Cs2SbOCl5 (I4mm)

Cs2SbOCl5 was derived from Cs2NbOCl5 (I4mm) by replacing Nb by Sb.

We optimised the atoms and lattice with plane-wave r2SCAN in our DFT code, keeping the symmetry. For comparison we relaxed it with the hybrid HSE06 (VASP), PBEsol (our DFT code) and TM (VASP).

Computing times, on virtual CPUs of a shared AMD EPYC server
Method | k-points | One run
r2SCAN (our DFT code) | 5×5×5 | 54 s on 1 CPU
PBEsol (our DFT code) | 5×5×5 | 26 s on 1 CPU
TM (VASP) | 5×5×5 | not given
DSH (our DFT code) | 3×3×3 | 1.9 min on 1 CPU
HSE06 (VASP) | 2×2×2 | not given
One run is the wall time to compute the 9-atom cell from scratch, at fixed geometry with those k-points, plus any analysis of its bands, orbitals and charges, which differs between methods. One run of DSH (our DFT code) leaves out the run for its permittivity. Semilocal runs correct the energies, forces and stresses of HSE06 (VASP) for a coarse k-mesh, and a single run's time leaves them out.

Spin-orbit coupling is left out of the properties listed below, though the crystal holds Sb. TM is Tao and Mo's meta-GGA, which comes from an expansion of the density matrix. TM typically makes a semiconductor's gap 1.0 eV too narrow. The HSE06 k-mesh is coarse, which can put its gap about 0.05 eV off.

The crystal is tetragonal, I4mm (No. 107), with a = 7.172 Å, c = 10.655 Å. Its sites are O 2a (0, 0, 0.0602); Cl 2a (0, 0, 0.4656), 8c (0.242, 0.242, 0.2549); Sb 2a (0, 0, 0.2325); Cs 4b (0, 1/2, 0.0048). Sb has 5 Cl at 2.47 to 2.48 and 1 O at 1.84 Å.

At 0 K, r2SCAN finds a vibration that is very soft or unstable.

Property | r2SCAN | HSE06 | PBEsol | TM
Band gap (eV) | 1.80 | 2.89 | 1.35 | 1.44
Formation energy (eV/atom) | −1.568 | −1.395 | −1.410 | −1.523
Volume per atom (Å³) | 30.45 | 31.70 | 29.41 | 28.54
Harmonic-mean electron mass (m_e) | 0.732 | 0.755 | 0.660 | 0.623
Long-wavelength refractive index | 1.67 | n/a | 1.75 | n/a
Highest TO phonon at Γ (cm⁻¹) | 776 | 785 | 756 | n/a

In r2SCAN the gap is nearly direct; the valence edge is mainly O p; the conduction edge is mainly Cl p and Sb s. The hybrid DSH in our DFT code disagrees on the band gap, giving 5.10 eV.